Relaxed structures: Bi2Ge3O9

In Bi2Ge3O9, one Bi atom in 4 was replaced by Sc, Re or Ir. All runs used one cell of 28 atoms, in which the atoms and the lattice relaxed.

Sc substituting for Bi in Bi2Ge3O9 (P63/m), 1 in 4, relaxed in HSE06:
{"group": "P3", "cell": {"a": 6.927, "c": 10.114}, "sites": [["Bi", "1b", "1/3", "2/3", 0.4822], ["Bi", "1c", "2/3", "1/3", 0.5192], ["Bi", "1c", "2/3", "1/3", 0.9854], ["Ge", "3d", 0.071, 0.7788, 0.7523], ["Ge", "3d", 0.2902, 0.0628, 0.2481], ["O", "3d", 0.056, 0.7924, 0.2457], ["O", "3d", 0.0762, 0.6466, 0.608], ["O", "3d", 0.0865, 0.6567, 0.8979], ["O", "3d", 0.2671, 0.0638, 0.7514], ["O", "3d", 0.425, 0.0739, 0.3947], ["O", "3d", 0.4321, 0.0593, 0.1068], ["Sc", "1b", "1/3", "2/3", 0.9987]]}

Sc substituting for Bi in Bi2Ge3O9 (P63/m), 1 in 4, relaxed in PBEsol:
{"group": "P3", "cell": {"a": 6.835, "c": 10.092}, "sites": [["Bi", "1b", "1/3", "2/3", 0.4721], ["Bi", "1c", "2/3", "1/3", 0.528], ["Bi", "1c", "2/3", "1/3", 0.9782], ["Ge", "3d", 0.0731, 0.7765, 0.752], ["Ge", "3d", 0.2938, 0.0628, 0.248], ["O", "3d", 0.0567, 0.7849, 0.2467], ["O", "3d", 0.0703, 0.6403, 0.6055], ["O", "3d", 0.0824, 0.6494, 0.8994], ["O", "3d", 0.2759, 0.0663, 0.7526], ["O", "3d", 0.4258, 0.067, 0.3968], ["O", "3d", 0.4312, 0.0506, 0.1043], ["Sc", "1b", "1/3", "2/3", 0.006]]}

Sc substituting for Bi in Bi2Ge3O9 (P63/m), 1 in 4, relaxed in r2SCAN:
{"group": "P3", "cell": {"a": 6.879, "c": 10.022}, "sites": [["Bi", "1b", "1/3", "2/3", 0.4736], ["Bi", "1c", "2/3", "1/3", 0.5273], ["Bi", "1c", "2/3", "1/3", 0.9789], ["Ge", "3d", 0.0738, 0.779, 0.7519], ["Ge", "3d", 0.2927, 0.065, 0.2482], ["O", "3d", 0.0581, 0.7903, 0.2459], ["O", "3d", 0.0752, 0.6452, 0.6056], ["O", "3d", 0.0855, 0.655, 0.8994], ["O", "3d", 0.2714, 0.0664, 0.7514], ["O", "3d", 0.4249, 0.0726, 0.397], ["O", "3d", 0.4326, 0.0562, 0.1054], ["Sc", "1b", "1/3", "2/3", 0.0058]]}

Sc substituting for Bi in Bi2Ge3O9 (P63/m), 1 in 4, relaxed in r2SCAN+rVV10:
{"group": "P3", "cell": {"a": 6.83, "c": 9.942}, "sites": [["Bi", "1b", "1/3", "2/3", 0.4685], ["Bi", "1c", "2/3", "1/3", 0.5325], ["Bi", "1c", "2/3", "1/3", 0.9743], ["Ge", "3d", 0.0761, 0.7792, 0.7517], ["Ge", "3d", 0.2948, 0.0673, 0.2482], ["O", "3d", 0.0601, 0.7892, 0.2456], ["O", "3d", 0.0756, 0.6447, 0.604], ["O", "3d", 0.0851, 0.6543, 0.9007], ["O", "3d", 0.2745, 0.0684, 0.7513], ["O", "3d", 0.425, 0.073, 0.3987], ["O", "3d", 0.4339, 0.0555, 0.1045], ["Sc", "1b", "1/3", "2/3", 0.0109]]}

Re substituting for Bi in Bi2Ge3O9 (P63/m), 1 in 4, spin-polarized, relaxed in HSE06:
{"group": "P3", "cell": {"a": 6.915, "c": 9.959}, "sites": [["Bi", "1b", "1/3", "2/3", 0.4767], ["Bi", "1c", "2/3", "1/3", 0.5165], ["Bi", "1c", "2/3", "1/3", 0.9817], ["Ge", "3d", 0.0754, 0.7825, 0.7536], ["Ge", "3d", 0.2853, 0.0494, 0.2443], ["O", "3d", 0.0447, 0.7856, 0.2476], ["O", "3d", 0.0784, 0.6429, 0.611], ["O", "3d", 0.0853, 0.6735, 0.9097], ["O", "3d", 0.27, 0.0681, 0.7516], ["O", "3d", 0.4242, 0.0477, 0.0985], ["O", "3d", 0.4267, 0.0668, 0.3922], ["Re", "1b", "1/3", "2/3", 0.9993]]}

Re substituting for Bi in Bi2Ge3O9 (P63/m), 1 in 4, spin-polarized, relaxed in PBEsol:
{"group": "P3", "cell": {"a": 6.782, "c": 10.065}, "sites": [["Bi", "1b", "1/3", "2/3", 0.4683], ["Bi", "1c", "2/3", "1/3", 0.5215], ["Bi", "1c", "2/3", "1/3", 0.9758], ["Ge", "3d", 0.0763, 0.778, 0.7539], ["Ge", "3d", 0.2839, 0.0338, 0.2431], ["O", "3d", 0.0313, 0.7684, 0.2466], ["O", "3d", 0.0696, 0.6345, 0.6098], ["O", "3d", 0.0833, 0.6665, 0.9109], ["O", "3d", 0.2815, 0.0704, 0.7558], ["O", "3d", 0.4152, 0.0188, 0.0955], ["O", "3d", 0.4233, 0.0537, 0.3932], ["Re", "1b", "1/3", "2/3", 0.0085]]}

Re substituting for Bi in Bi2Ge3O9 (P63/m), 1 in 4, spin-polarized, relaxed in r2SCAN:
{"group": "P3", "cell": {"a": 6.886, "c": 9.86}, "sites": [["Bi", "1b", "1/3", "2/3", 0.4684], ["Bi", "1c", "2/3", "1/3", 0.5236], ["Bi", "1c", "2/3", "1/3", 0.9765], ["Ge", "3d", 0.0776, 0.7831, 0.7528], ["Ge", "3d", 0.2861, 0.0494, 0.2444], ["O", "3d", 0.0448, 0.783, 0.2484], ["O", "3d", 0.0775, 0.6397, 0.6097], ["O", "3d", 0.0848, 0.6767, 0.9126], ["O", "3d", 0.2737, 0.0703, 0.7508], ["O", "3d", 0.4231, 0.0437, 0.0966], ["O", "3d", 0.4264, 0.0652, 0.3943], ["Re", "1b", "1/3", "2/3", 0.0025]]}

Re substituting for Bi in Bi2Ge3O9 (P63/m), 1 in 4, spin-polarized, relaxed in r2SCAN+rVV10:
{"group": "P3", "cell": {"a": 6.835, "c": 9.8}, "sites": [["Bi", "1b", "1/3", "2/3", 0.4634], ["Bi", "1c", "2/3", "1/3", 0.5285], ["Bi", "1c", "2/3", "1/3", 0.9729], ["Ge", "3d", 0.0794, 0.783, 0.7524], ["Ge", "3d", 0.2875, 0.0499, 0.2446], ["O", "3d", 0.0452, 0.7811, 0.2485], ["O", "3d", 0.0774, 0.6382, 0.6085], ["O", "3d", 0.0844, 0.6774, 0.9138], ["O", "3d", 0.2768, 0.072, 0.7502], ["O", "3d", 0.4233, 0.041, 0.0959], ["O", "3d", 0.4267, 0.0651, 0.3958], ["Re", "1b", "1/3", "2/3", 0.0065]]}

Ir substituting for Bi in Bi2Ge3O9 (P63/m), 1 in 4, relaxed in HSE06:
{"group": "P3", "cell": {"a": 6.843, "c": 10.072}, "sites": [["Bi", "1b", "1/3", "2/3", 0.4759], ["Bi", "1c", "2/3", "1/3", 0.5171], ["Bi", "1c", "2/3", "1/3", 0.9814], ["Ge", "3d", 0.0808, 0.7837, 0.7539], ["Ge", "3d", 0.2867, 0.0475, 0.2447], ["Ir", "1b", "1/3", "2/3", 0.0034], ["O", "3d", 0.0431, 0.7819, 0.2481], ["O", "3d", 0.079, 0.6471, 0.6094], ["O", "3d", 0.0855, 0.6645, 0.9055], ["O", "3d", 0.2744, 0.0729, 0.7544], ["O", "3d", 0.4222, 0.0398, 0.0995], ["O", "3d", 0.4273, 0.0654, 0.3918]]}

Ir substituting for Bi in Bi2Ge3O9 (P63/m), 1 in 4, relaxed in PBEsol:
{"group": "P3", "cell": {"a": 6.738, "c": 10.112}, "sites": [["Bi", "1b", "1/3", "2/3", 0.4688], ["Bi", "1c", "2/3", "1/3", 0.5233], ["Bi", "1c", "2/3", "1/3", 0.9751], ["Ge", "3d", 0.0821, 0.7806, 0.7543], ["Ge", "3d", 0.2859, 0.0369, 0.2434], ["Ir", "1b", "1/3", "2/3", 0.0093], ["O", "3d", 0.0342, 0.768, 0.2482], ["O", "3d", 0.0718, 0.6367, 0.6095], ["O", "3d", 0.0812, 0.6662, 0.9102], ["O", "3d", 0.2853, 0.0757, 0.7542], ["O", "3d", 0.4125, 0.0178, 0.095], ["O", "3d", 0.4248, 0.0556, 0.393]]}

Ir substituting for Bi in Bi2Ge3O9 (P63/m), 1 in 4, relaxed in r2SCAN:
{"group": "P3", "cell": {"a": 6.812, "c": 9.994}, "sites": [["Bi", "1b", "1/3", "2/3", 0.4681], ["Bi", "1c", "2/3", "1/3", 0.5245], ["Bi", "1c", "2/3", "1/3", 0.9764], ["Ge", "3d", 0.0831, 0.7842, 0.7529], ["Ge", "3d", 0.2878, 0.0483, 0.2451], ["Ir", "1b", "1/3", "2/3", 0.0072], ["O", "3d", 0.0438, 0.7796, 0.2491], ["O", "3d", 0.0784, 0.6441, 0.6078], ["O", "3d", 0.0845, 0.668, 0.9081], ["O", "3d", 0.2784, 0.0754, 0.7528], ["O", "3d", 0.4209, 0.0363, 0.0982], ["O", "3d", 0.427, 0.0646, 0.394]]}

Ir substituting for Bi in Bi2Ge3O9 (P63/m), 1 in 4, relaxed in r2SCAN+rVV10:
{"group": "P3", "cell": {"a": 6.768, "c": 9.929}, "sites": [["Bi", "1b", "1/3", "2/3", 0.4635], ["Bi", "1c", "2/3", "1/3", 0.5293], ["Bi", "1c", "2/3", "1/3", 0.9731], ["Ge", "3d", 0.0848, 0.7843, 0.7523], ["Ge", "3d", 0.2892, 0.0493, 0.2454], ["Ir", "1b", "1/3", "2/3", 0.0099], ["O", "3d", 0.0447, 0.7781, 0.2495], ["O", "3d", 0.0785, 0.6427, 0.6066], ["O", "3d", 0.0843, 0.6699, 0.9094], ["O", "3d", 0.2814, 0.077, 0.7518], ["O", "3d", 0.4212, 0.0345, 0.0974], ["O", "3d", 0.4271, 0.0648, 0.3956]]}
